Relaxed structures: TiNbVN3

The Nb and Ti atoms of TiNbVN3 were arranged in different patterns on the sites that they share. All patterns used one cell of 12 atoms with 4 of these sites, and the atoms and the lattice relaxed.

TiNbVN3 (P-6m2), P-6m2 order with 0% unlike pairs, relaxed in PBE (Quantum ESPRESSO):
{"group": "P-6m2", "cell": {"a": 2.875, "c": 16.464}, "sites": [["N", "1e", "2/3", "1/3", 0], ["N", "1f", "2/3", "1/3", 0.5], ["N", "2i", "2/3", "1/3", 0.1667], ["N", "2i", "2/3", "1/3", 0.3234], ["Nb", "2g", 0, 0, 0.4114], ["Ti", "2g", 0, 0, 0.0818], ["V", "2g", 0, 0, 0.2436]]}
